Relaxed structures: Ru2Cu7Al3

The amount of Zn in Ru2Cu7Al3 was varied, by putting it in place of one Cu atom (next to 4 Al and 10 Cu) in cells of 48 and 12 atoms. In each cell the atoms and the lattice relaxed.

Ru2Cu7Al3 (P3m1), relaxed in PBEsol (our DFT code):
{"group": "P3m1", "cell": {"a": 4.094, "c": 10.227}, "sites": [["Al", "1a", 0, 0, 0.3345], ["Al", "1b", "1/3", "2/3", 0.9414], ["Al", "1c", "2/3", "1/3", 0.735], ["Cu", "1a", 0, 0, 0.575], ["Cu", "1b", "1/3", "2/3", 0.1921], ["Cu", "1b", "1/3", "2/3", 0.4343], ["Cu", "1b", "1/3", "2/3", 0.6768], ["Cu", "1c", "2/3", "1/3", 0.2284], ["Cu", "1c", "2/3", "1/3", 0.484], ["Cu", "1c", "2/3", "1/3", 0.9796], ["Ru", "1a", 0, 0, 0.0901], ["Ru", "1a", 0, 0, 0.8288]]}

Ru2Cu7Al3 (P3m1), relaxed in BEEF-vdW (VASP):
{"group": "P3m1", "cell": {"a": 4.174, "c": 10.41}, "sites": [["Al", "1a", 0, 0, 0.3327], ["Al", "1b", "1/3", "2/3", 0.9398], ["Al", "1c", "2/3", "1/3", 0.7388], ["Cu", "1a", 0, 0, 0.5745], ["Cu", "1b", "1/3", "2/3", 0.1881], ["Cu", "1b", "1/3", "2/3", 0.4302], ["Cu", "1b", "1/3", "2/3", 0.6771], ["Cu", "1c", "2/3", "1/3", 0.2327], ["Cu", "1c", "2/3", "1/3", 0.4872], ["Cu", "1c", "2/3", "1/3", 0.9815], ["Ru", "1a", 0, 0, 0.0893], ["Ru", "1a", 0, 0, 0.8281]]}

Ru2Cu7Al3 (P3m1), relaxed in HSE06 (our DFT code):
{"group": "P3m1", "cell": {"a": 4.141, "c": 10.261}, "sites": [["Al", "1a", 0, 0, 0.3303], ["Al", "1b", "1/3", "2/3", 0.9401], ["Al", "1c", "2/3", "1/3", 0.7416], ["Cu", "1a", 0, 0, 0.5743], ["Cu", "1b", "1/3", "2/3", 0.1869], ["Cu", "1b", "1/3", "2/3", 0.4295], ["Cu", "1b", "1/3", "2/3", 0.6779], ["Cu", "1c", "2/3", "1/3", 0.2317], ["Cu", "1c", "2/3", "1/3", 0.4884], ["Cu", "1c", "2/3", "1/3", 0.9827], ["Ru", "1a", 0, 0, 0.0866], ["Ru", "1a", 0, 0, 0.83]]}

Ru2Cu7Al3 (P3m1), relaxed in rev-vdW-DF2 (CP2K):
{"group": "P3m1", "cell": {"a": 4.151, "c": 10.357}, "sites": [["Al", "1a", 0, 0, 0.3336], ["Al", "1b", "1/3", "2/3", 0.9412], ["Al", "1c", "2/3", "1/3", 0.7374], ["Cu", "1a", 0, 0, 0.5749], ["Cu", "1b", "1/3", "2/3", 0.1897], ["Cu", "1b", "1/3", "2/3", 0.4312], ["Cu", "1b", "1/3", "2/3", 0.6766], ["Cu", "1c", "2/3", "1/3", 0.2308], ["Cu", "1c", "2/3", "1/3", 0.4843], ["Cu", "1c", "2/3", "1/3", 0.9817], ["Ru", "1a", 0, 0, 0.0899], ["Ru", "1a", 0, 0, 0.8286]]}

Zn substituting for Cu (next to 4 Al and 10 Cu) in Ru2Cu7Al3 (P3m1), 3.57% Zn, relaxed in r2SCAN (our DFT code):
{"group": "P3m1", "cell": {"a": 8.214, "c": 10.284}, "sites": [["Al", "1a", 0, 0, 0.7574], ["Al", "1b", "1/3", "2/3", 0.9541], ["Al", "1c", "2/3", "1/3", 0.3308], ["Al", "3d", 0.1727, 0.3454, 0.3345], ["Al", "3d", 0.3305, 0.1653, 0.9353], ["Al", "3d", 0.5016, 0.0033, 0.7313], ["Cu", "1a", 0, 0, 0.2495], ["Cu", "1a", 0, 0, 0.9971], ["Cu", "1b", "1/3", "2/3", 0.205], ["Cu", "1b", "1/3", "2/3", 0.4499], ["Cu", "1b", "1/3", "2/3", 0.6897], ["Cu", "1c", "2/3", "1/3", 0.5725], ["Cu", "3d", 0.1714, 0.3429, 0.5758], ["Cu", "3d", 0.3263, 0.1631, 0.6716], ["Cu", "3d", 0.3279, 0.1639, 0.4256], ["Cu", "3d", 0.3285, 0.1643, 0.1855], ["Cu", "3d", 0.5019, 0.0038, 0.9761], ["Cu", "3d", 0.5023, 0.0046, 0.2248], ["Cu", "3d", 0.5027, 0.0054, 0.4788], ["Ru", "1c", "2/3", "1/3", 0.0867], ["Ru", "1c", "2/3", "1/3", 0.8246], ["Ru", "3d", 0.169, 0.338, 0.83], ["Ru", "3d", 0.1695, 0.339, 0.0908], ["Zn", "1a", 0, 0, 0.503]]}

Zn substituting for Cu (next to 4 Al and 10 Cu) in Ru2Cu7Al3 (P3m1), 3.57% Zn, relaxed in PBEsol (our DFT code):
{"group": "P3m1", "cell": {"a": 8.189, "c": 10.266}, "sites": [["Al", "1a", 0, 0, 0.7589], ["Al", "1b", "1/3", "2/3", 0.9575], ["Al", "1c", "2/3", "1/3", 0.3298], ["Al", "3d", 0.1735, 0.347, 0.3349], ["Al", "3d", 0.3303, 0.1652, 0.9373], ["Al", "3d", 0.5018, 0.0037, 0.7279], ["Cu", "1a", 0, 0, 0.2508], ["Cu", "1a", 0, 0, 0.9989], ["Cu", "1b", "1/3", "2/3", 0.2083], ["Cu", "1b", "1/3", "2/3", 0.4553], ["Cu", "1b", "1/3", "2/3", 0.6943], ["Cu", "1c", "2/3", "1/3", 0.5716], ["Cu", "3d", 0.1721, 0.3443, 0.5764], ["Cu", "3d", 0.3248, 0.1624, 0.6729], ["Cu", "3d", 0.3262, 0.1631, 0.4279], ["Cu", "3d", 0.3277, 0.1639, 0.1872], ["Cu", "3d", 0.5019, 0.0038, 0.9732], ["Cu", "3d", 0.5023, 0.0046, 0.2196], ["Cu", "3d", 0.5029, 0.0058, 0.4746], ["Ru", "1c", "2/3", "1/3", 0.0855], ["Ru", "1c", "2/3", "1/3", 0.8239], ["Ru", "3d", 0.1692, 0.3384, 0.8307], ["Ru", "3d", 0.1697, 0.3394, 0.0908], ["Zn", "1a", 0, 0, 0.5053]]}

Zn substituting for Cu (next to 4 Al and 10 Cu) in Ru2Cu7Al3 (P3m1), 3.57% Zn, relaxed in BEEF-vdW (VASP):
{"group": "P3m1", "cell": {"a": 8.348, "c": 10.449}, "sites": [["Al", "1a", 0, 0, 0.7612], ["Al", "1b", "1/3", "2/3", 0.9553], ["Al", "1c", "2/3", "1/3", 0.3293], ["Al", "3d", 0.173, 0.3459, 0.3328], ["Al", "3d", 0.33, 0.165, 0.9361], ["Al", "3d", 0.5018, 0.0036, 0.7322], ["Cu", "1a", 0, 0, 0], ["Cu", "1a", 0, 0, 0.2518], ["Cu", "1b", "1/3", "2/3", 0.2043], ["Cu", "1b", "1/3", "2/3", 0.4494], ["Cu", "1b", "1/3", "2/3", 0.6926], ["Cu", "1c", "2/3", "1/3", 0.5722], ["Cu", "3d", 0.1721, 0.3442, 0.5755], ["Cu", "3d", 0.3254, 0.1627, 0.674], ["Cu", "3d", 0.3269, 0.1635, 0.4246], ["Cu", "3d", 0.3276, 0.1638, 0.1836], ["Cu", "3d", 0.502, 0.0041, 0.9751], ["Cu", "3d", 0.5025, 0.0051, 0.2242], ["Cu", "3d", 0.5029, 0.0057, 0.4783], ["Ru", "1c", "2/3", "1/3", 0.0858], ["Ru", "1c", "2/3", "1/3", 0.8242], ["Ru", "3d", 0.169, 0.338, 0.8297], ["Ru", "3d", 0.1703, 0.3405, 0.0897], ["Zn", "1a", 0, 0, 0.5064]]}

Zn substituting for Cu (next to 4 Al and 10 Cu) in Ru2Cu7Al3 (P3m1), 3.57% Zn, relaxed in HSE06 (our DFT code):
{"group": "P3m1", "cell": {"a": 8.281, "c": 10.304}, "sites": [["Al", "1a", 0, 0, 0.7574], ["Al", "1b", "1/3", "2/3", 0.9513], ["Al", "1c", "2/3", "1/3", 0.3274], ["Al", "3d", 0.1716, 0.3431, 0.3302], ["Al", "3d", 0.3318, 0.1659, 0.9374], ["Al", "3d", 0.5011, 0.0023, 0.738], ["Cu", "1a", 0, 0, 0.2425], ["Cu", "1a", 0, 0, 0.9935], ["Cu", "1b", "1/3", "2/3", 0.1975], ["Cu", "1b", "1/3", "2/3", 0.4434], ["Cu", "1b", "1/3", "2/3", 0.6889], ["Cu", "1c", "2/3", "1/3", 0.5723], ["Cu", "3d", 0.1702, 0.3404, 0.575], ["Cu", "3d", 0.3282, 0.1641, 0.6756], ["Cu", "3d", 0.33, 0.165, 0.184], ["Cu", "3d", 0.3302, 0.1651, 0.4253], ["Cu", "3d", 0.5014, 0.0028, 0.9786], ["Cu", "3d", 0.5018, 0.0035, 0.2261], ["Cu", "3d", 0.502, 0.0039, 0.4828], ["Ru", "1c", "2/3", "1/3", 0.0847], ["Ru", "1c", "2/3", "1/3", 0.8264], ["Ru", "3d", 0.1681, 0.3363, 0.8311], ["Ru", "3d", 0.1686, 0.3373, 0.0876], ["Zn", "1a", 0, 0, 0.4993]]}

Zn substituting for Cu (next to 4 Al and 10 Cu) in Ru2Cu7Al3 (P3m1), 14.3% Zn, relaxed in r2SCAN (our DFT code):
12
Lattice="2.058 3.5646 0 -4.1161 0 0 0 0 10.3613" pbc="T T T"
Ru 0 2.376 0.902
Cu 0 0 2.007
Cu -2.058 1.188 2.329
Al 0 2.376 3.409
Cu 0 0 4.496
Zn -2.058 1.188 5.015
Cu 0 2.376 5.951
Cu 0 0 7.034
Al -2.058 1.188 7.686
Ru 0 2.376 8.597
Al 0 0 9.771
Cu -2.058 1.188 10.154

Zn substituting for Cu (next to 4 Al and 10 Cu) in Ru2Cu7Al3 (P3m1), 14.3% Zn, relaxed in PBEsol (our DFT code):
12
Lattice="2.0521 3.5543 0 -4.1041 0 0 0 0 10.344" pbc="T T T"
Ru 0 2.37 0.897
Cu 0 0 2.035
Cu -2.052 1.185 2.277
Al 0 2.37 3.401
Cu 0 0 4.527
Zn -2.052 1.185 4.98
Cu 0 2.37 5.941
Cu 0 0 7.044
Al -2.052 1.185 7.651
Ru 0 2.37 8.584
Al 0 0 9.785
Cu -2.052 1.185 10.113

Zn substituting for Cu (next to 4 Al and 10 Cu) in Ru2Cu7Al3 (P3m1), 14.3% Zn, relaxed in BEEF-vdW (VASP):
12
Lattice="2.0926 3.6244 0 -4.1851 0 0 0 0 10.5281" pbc="T T T"
Ru 0 2.416 0.907
Cu 0 0 2.02
Cu -2.093 1.208 2.366
Al 0 2.416 3.448
Cu 0 0 4.553
Zn -2.093 1.208 5.1
Cu 0 2.416 6.048
Cu 0 0 7.175
Al -2.093 1.208 7.825
Ru 0 2.416 8.734
Al 0 0 9.939
Cu -2.093 1.208 10.316

Zn substituting for Cu (next to 4 Al and 10 Cu) in Ru2Cu7Al3 (P3m1), 14.3% Zn, relaxed in HSE06 (our DFT code):
12
Lattice="2.0766 3.5968 0 -4.1532 0 0 0 0 10.3749" pbc="T T T"
Ru 0 2.398 0.863
Cu 0 0 1.969
Cu -2.077 1.199 2.326
Al 0 2.398 3.374
Cu 0 0 4.482
Zn -2.077 1.199 5.03
Cu 0 2.398 5.961
Cu 0 0 7.08
Al -2.077 1.199 7.743
Ru 0 2.398 8.635
Al 0 0 9.791
Cu -2.077 1.199 10.182

Zn substituting for Cu (next to 4 Al and 10 Cu) in Ru2Cu7Al3 (P3m1), 14.3% Zn, relaxed in rev-vdW-DF2 (CP2K):
12
Lattice="2.0804 3.6034 0 -4.1609 0 0 0 0 10.4812" pbc="T T T"
Ru 0 2.402 0.899
Cu 0 0 2.042
Cu -2.08 1.201 2.324
Al 0 2.402 3.43
Cu 0 0 4.569
Zn -2.08 1.201 5.063
Cu 0 2.402 6.023
Cu 0 0 7.154
Al -2.08 1.201 7.766
Ru 0 2.402 8.693
Al 0 0 9.92
Cu -2.08 1.201 10.244
